Relaxed structures: Sc4PdZnGa2

Films of Sc4PdZnGa2 with (11-20) faces were cut to different thicknesses. Each has the bulk's composition, and bare surfaces. Indices refer to the conventional cell of the ordered crystal (R-3m). On the cubic axes of the simpler crystal in which Zn and Pd aren't told apart, (11-20) is of the type {110}. The in-plane lattice was held at the bulk's, and all atoms relaxed.

Sc4PdZnGa2 (R-3m), relaxed in PBEsol:
{"group": "R-3m", "cell": {"a": 4.67, "c": 22.839}, "sites": [["Ga", "6c", 0, 0, 0.2487], ["Pd", "3a", 0, 0, 0], ["Sc", "6c", 0, 0, 0.124], ["Sc", "6c", 0, 0, 0.3743], ["Zn", "3b", 0, 0, 0.5]]}

Sc4PdZnGa2 (R-3m), relaxed in r2SCAN+D3(BJ)-ATM:
{"group": "R-3m", "cell": {"a": 4.691, "c": 22.937}, "sites": [["Ga", "6c", 0, 0, 0.2487], ["Pd", "3a", 0, 0, 0], ["Sc", "6c", 0, 0, 0.1239], ["Sc", "6c", 0, 0, 0.3741], ["Zn", "3b", 0, 0, 0.5]]}

The (11-20) surface of Sc4PdZnGa2 (R-3m), 4.7 Å film, relaxed in r2SCAN:
16
Lattice="8.1461 -0.0008 0 -2.7241 7.6921 0 0 0 15.3349" pbc="T T F"
Sc 4.145 2.949 6.297
Sc 1.277 4.742 6.297
Sc 6.813 1.021 6.438
Sc -1.391 6.671 6.438
Ga 1.512 1.922 6.606
Ga 3.91 5.77 6.606
Zn 4.073 0 6.703
Pd -1.362 3.846 6.902
Pd 0 0 8.433
Zn 2.711 3.846 8.632
Ga 5.272 1.924 8.729
Ga 0.15 5.768 8.729
Sc -0.029 2.825 8.897
Sc 5.451 4.867 8.897
Sc 2.639 0.896 9.037
Sc 2.783 6.795 9.037

The (11-20) surface of Sc4PdZnGa2 (R-3m), 4.7 Å film, relaxed in PBEsol:
16
Lattice="8.0763 0 0 -2.7 7.6242 0 0 0 15.3349" pbc="T T F"
Sc 4.112 2.934 6.3
Sc 1.264 4.69 6.3
Sc 6.753 1.027 6.432
Sc -1.376 6.598 6.432
Ga 1.501 1.891 6.622
Ga 3.875 5.733 6.622
Zn 4.038 0 6.733
Pd -1.35 3.812 6.924
Pd 0 0 8.411
Zn 2.688 3.812 8.602
Ga 5.225 1.921 8.713
Ga 0.151 5.703 8.713
Sc -0.026 2.785 8.903
Sc 5.403 4.839 8.903
Sc 2.614 0.878 9.035
Sc 2.762 6.746 9.035

The (11-20) surface of Sc4PdZnGa2 (R-3m), 7.0 Å film, relaxed in r2SCAN:
24
Lattice="8.1461 -0.0008 0 -2.7241 7.6921 0 0 0 17.6698" pbc="T T F"
Ga 1.44 1.906 6.357
Sc 4.079 2.928 6.435
Sc 1.343 4.763 6.435
Ga 3.982 5.785 6.357
Zn 4.073 0 6.499
Sc 6.828 0.984 6.488
Sc -1.406 6.708 6.488
Pd -1.362 3.846 6.846
Pd 0 0 8.835
Sc 2.701 0.925 8.835
Ga 5.411 1.973 8.835
Sc 0.021 2.826 8.835
Zn 2.711 3.846 8.835
Sc 5.401 4.865 8.835
Ga 0.011 5.719 8.835
Sc 2.721 6.766 8.835
Pd -1.362 3.846 10.824
Zn 4.073 0 11.171
Sc 6.828 0.984 11.181
Sc 4.079 2.928 11.235
Sc 1.343 4.763 11.235
Sc -1.406 6.708 11.181
Ga 1.44 1.906 11.313
Ga 3.982 5.785 11.313

The (11-20) surface of Sc4PdZnGa2 (R-3m), 7.0 Å film, relaxed in PBEsol:
24
Lattice="8.0763 0 0 -2.7 7.6242 0 0 0 17.6698" pbc="T T F"
Ga 1.435 1.879 6.389
Ga 3.941 5.745 6.389
Zn 4.038 0 6.532
Sc 6.769 0.985 6.502
Sc 4.053 2.905 6.458
Sc 1.324 4.719 6.458
Sc -1.393 6.639 6.502
Pd -1.35 3.812 6.867
Pd 0 0 8.835
Sc 2.687 0.916 8.835
Ga 5.373 1.96 8.835
Sc 0.034 2.795 8.835
Zn 2.688 3.812 8.835
Sc 5.343 4.83 8.835
Ga 0.004 5.664 8.835
Sc 2.689 6.709 8.835
Pd -1.35 3.812 10.803
Zn 4.038 0 11.138
Sc 6.769 0.985 11.168
Sc 4.053 2.905 11.212
Sc 1.324 4.719 11.212
Sc -1.393 6.639 11.168
Ga 1.435 1.879 11.281
Ga 3.941 5.745 11.281

The (11-20) surface of Sc4PdZnGa2 (R-3m), 9.3 Å film, relaxed in r2SCAN:
32
Lattice="8.1461 -0.0008 0 -2.7241 7.6921 0 0 0 20.0047" pbc="T T F"
Sc 6.802 0.996 6.354
Sc 4.075 2.917 6.404
Sc 1.347 4.774 6.404
Sc -1.38 6.695 6.354
Ga 1.396 1.899 6.475
Ga 4.026 5.793 6.475
Zn 4.073 0 6.601
Pd -1.362 3.846 6.825
Pd 0 0 8.449
Ga 5.382 1.898 8.684
Ga 0.04 5.794 8.684
Zn 2.711 3.846 8.76
Sc 2.642 0.95 8.917
Sc -0.034 2.856 8.884
Sc 5.456 4.836 8.884
Sc 2.78 6.741 8.917
Sc 6.818 0.99 11.121
Sc 4.142 2.895 11.087
Sc 1.28 4.796 11.087
Sc -1.396 6.702 11.121
Zn 4.073 0 11.245
Ga 1.402 1.948 11.32
Ga 4.02 5.744 11.32
Pd -1.362 3.846 11.556
Pd 0 0 13.18
Zn 2.711 3.846 13.403
Ga 5.388 1.947 13.53
Ga 0.034 5.745 13.53
Sc 2.709 0.928 13.6
Sc 2.713 6.763 13.6
Sc -0.018 2.849 13.651
Sc 5.44 4.842 13.651

The (11-20) surface of Sc4PdZnGa2 (R-3m), 9.3 Å film, relaxed in PBEsol:
32
Lattice="8.0763 0 0 -2.7 7.6242 0 0 0 20.0047" pbc="T T F"
Sc 6.738 1.007 6.368
Sc 4.048 2.897 6.426
Sc 1.328 4.727 6.426
Sc -1.362 6.617 6.368
Ga 1.394 1.871 6.529
Ga 3.982 5.753 6.529
Zn 4.038 0 6.648
Pd -1.35 3.812 6.857
Pd 0 0 8.424
Ga 5.341 1.888 8.686
Ga 0.036 5.736 8.686
Zn 2.688 3.812 8.751
Sc 2.626 0.938 8.937
Sc -0.026 2.826 8.902
Sc 5.402 4.798 8.902
Sc 2.75 6.686 8.937
Sc 6.752 0.986 11.103
Sc 4.1 2.874 11.068
Sc 1.276 4.75 11.068
Sc -1.376 6.638 11.103
Zn 4.038 0 11.253
Ga 1.386 1.924 11.319
Ga 3.991 5.7 11.319
Pd -1.35 3.812 11.581
Pd 0 0 13.148
Zn 2.688 3.812 13.357
Ga 5.332 1.941 13.476
Ga 0.044 5.683 13.476
Sc 2.678 0.915 13.579
Sc -0.012 2.805 13.637
Sc 5.388 4.819 13.637
Sc 2.698 6.709 13.579

The (11-20) surface of Sc4PdZnGa2 (R-3m), 11.7 Å film, relaxed in r2SCAN:
40
Lattice="8.1461 -0.0008 0 -2.7241 7.6921 0 0 0 22.3395" pbc="T T F"
Sc 6.781 1.029 6.352
Ga 1.386 1.888 6.422
Ga 4.036 5.804 6.422
Sc -1.359 6.663 6.352
Zn 4.073 0 6.49
Sc 4.06 2.923 6.467
Sc 1.362 4.768 6.467
Pd -1.362 3.846 6.829
Pd 0 0 8.392
Sc 2.675 0.929 8.827
Ga 5.426 1.922 8.759
Sc -0.012 2.838 8.85
Sc 5.434 4.853 8.85
Ga -0.004 5.769 8.759
Sc 2.747 6.762 8.827
Zn 2.711 3.846 8.868
Zn 4.073 0 11.17
Sc 6.834 0.936 11.17
Ga 1.448 1.98 11.17
Sc 4.149 2.854 11.17
Pd -1.362 3.846 11.17
Sc 1.273 4.837 11.17
Ga 3.974 5.711 11.17
Sc -1.412 6.755 11.17
Sc 2.675 0.929 13.512
Sc -0.012 2.838 13.49
Zn 2.711 3.846 13.472
Sc 5.434 4.853 13.49
Sc 2.747 6.762 13.512
Ga 5.426 1.922 13.581
Ga -0.004 5.769 13.581
Pd 0 0 13.947
Pd -1.362 3.846 15.51
Zn 4.073 0 15.849
Ga 1.386 1.888 15.917
Sc 4.06 2.923 15.873
Sc 1.362 4.768 15.873
Ga 4.036 5.804 15.917
Sc 6.781 1.029 15.988
Sc -1.359 6.663 15.988

The (11-20) surface of Sc4PdZnGa2 (R-3m), 11.7 Å film, relaxed in PBEsol:
40
Lattice="8.0763 0 0 -2.7 7.6242 0 0 0 22.3395" pbc="T T F"
Sc 6.721 1.032 6.383
Sc -1.344 6.592 6.383
Zn 4.038 0 6.549
Ga 1.377 1.862 6.469
Sc 4.028 2.905 6.508
Sc 1.349 4.72 6.508
Ga 4 5.763 6.469
Pd -1.35 3.812 6.868
Pd 0 0 8.409
Sc 2.658 0.92 8.85
Ga 5.384 1.91 8.778
Ga -0.007 5.714 8.778
Sc 2.718 6.704 8.85
Sc -0.004 2.809 8.874
Zn 2.688 3.812 8.889
Sc 5.381 4.815 8.874
Zn 4.038 0 11.17
Sc 6.773 0.922 11.17
Ga 1.439 1.961 11.17
Sc 4.112 2.828 11.17
Pd -1.35 3.812 11.17
Sc 1.264 4.797 11.17
Ga 3.938 5.663 11.17
Sc -1.397 6.702 11.17
Sc 2.658 0.92 13.49
Sc -0.004 2.809 13.466
Zn 2.688 3.812 13.451
Sc 5.381 4.815 13.466
Sc 2.718 6.704 13.49
Ga 5.384 1.91 13.562
Ga -0.007 5.714 13.562
Pd 0 0 13.93
Pd -1.35 3.812 15.471
Zn 4.038 0 15.791
Sc 4.028 2.905 15.832
Sc 1.349 4.72 15.832
Ga 1.377 1.862 15.87
Ga 4 5.763 15.87
Sc 6.721 1.032 15.957
Sc -1.344 6.592 15.957

The (11-20) surface of Sc4PdZnGa2 (R-3m), 11.7 Å film, relaxed in r2SCAN+D3(BJ)-ATM:
40
Lattice="8.1113 -0.0006 0 -2.7123 7.6589 0 0 0 22.3395" pbc="T T F"
Sc 6.752 1.021 6.363
Ga 1.378 1.879 6.438
Ga 4.021 5.78 6.438
Sc -1.353 6.637 6.363
Zn 4.056 0 6.512
Sc 4.042 2.909 6.479
Sc 1.357 4.749 6.479
Pd -1.356 3.829 6.84
Pd 0 0 8.422
Sc 2.665 0.927 8.839
Ga 5.403 1.913 8.767
Ga -0.004 5.745 8.767
Sc 2.734 6.732 8.839
Sc -0.011 2.826 8.86
Zn 2.7 3.829 8.88
Sc 5.41 4.832 8.86
Zn 4.056 0 11.17
Sc 6.807 0.929 11.17
Ga 1.442 1.975 11.17
Sc 4.133 2.84 11.17
Pd -1.356 3.829 11.17
Sc 1.266 4.818 11.17
Ga 3.957 5.683 11.17
Sc -1.408 6.729 11.17
Sc 2.665 0.927 13.5
Sc -0.011 2.826 13.479
Zn 2.7 3.829 13.46
Sc 5.41 4.832 13.479
Sc 2.734 6.732 13.5
Ga 5.403 1.913 13.572
Ga -0.004 5.745 13.572
Pd 0 0 13.917
Pd -1.356 3.829 15.5
Zn 4.056 0 15.828
Ga 1.378 1.879 15.901
Sc 4.042 2.909 15.86
Sc 1.357 4.749 15.86
Ga 4.021 5.78 15.901
Sc 6.752 1.021 15.977
Sc -1.353 6.637 15.977
